NaKMg2BiSb (Aem2)

NaKMg2BiSb was built from RbKMg2Bi2 (P4mm) by replacing 50% of the Bi by Sb in an ordered pattern, then rearranging the Sb and Bi atoms into a pattern of space group Aem2, then replacing Rb by Na.

How was it computed?
We optimised the atoms and lattice with plane-wave HSE06 in VASP, keeping the symmetry. We then ran G0W0@r2SCAN (VASP) on the result.

Computing times, on virtual CPUs of a shared Intel Xeon server
Method | k-points | One run
HSE06 (VASP) | 2×2×2 | 13 min on 16 CPUs
r2SCAN (VASP) | 2×3×3 | 5.7 min on 6 CPUs
M05-2X (VASP) | 1×2×2 | 7.1 min on 8 CPUs
G0W0@r2SCAN (VASP) | 1×2×2 | 21 min on 16 CPUs
evGW0@PBEsol (VASP) | 1×1×1 | 6 min on 16 CPUs
One run is the wall time to compute the 24-atom cell from scratch, at fixed geometry with those k-points, plus any analysis of its bands, orbitals and charges, which differs between methods. Semilocal runs correct the energies, forces and stresses of HSE06 (VASP) for a coarse k-mesh, and a single run's time leaves them out.

The G0W0@r2SCAN gap is rough, as its basis and k-mesh aren't fully converged. Spin-orbit coupling is left out of the properties listed below, though the crystal holds Bi and Sb. The HSE06 k-mesh is coarse, which can put its gap about 0.1 eV off.

Where are the atoms?
The crystal is orthorhombic, Aem2 (No. 39), with a = 9.526 Å, b = 9.524 Å, c = 16.273 Å. Its sites are Mg 4c (0.001, 1/4, 0.0740), 4c (0.499, 1/4, 0.0746), 8d (0.252, 0.001, 0.0743); K 4b (1/2, 0, 0.3931), 4a (0, 0, 0.3965); Na 4c (0.746, 1/4, 0.2442), 4c (0.254, 1/4, 0.2432); Sb 4c (0.749, 1/4, 0.4710), 4b (1/2, 0, 0.1788); Bi 4c (0.251, 1/4, 0.4668), 4a (0, 0, 0.1831).

What is known of its stability?
At 0 K, the machine-learned potential PET-MAD-S 1.6 finds no imaginary vibration at the zone centre.

What does the calculation predict?
Method | Band gap (eV) | Formation energy (eV/atom) | Volume per atom (Å³)
HSE06 | 1.11 | −0.582 | 30.76
G0W0@r2SCAN | 1.32 | n/a | n/a

In HSE06 the valence edge is mainly Bi p and Sb p; the conduction edge is mainly Sb s, Bi s and Na s. The self-consistent evGW0@PBEsol in the program VASP gives a band gap of 0.94 eV. M05-2X typically makes a semiconductor's gap 2.1 eV too wide. The hybrid M05-2X in the program VASP disagrees on the band gap, giving 3.10 eV. PBEsol in the program VASP disagrees on the band gap, giving 0.58 eV.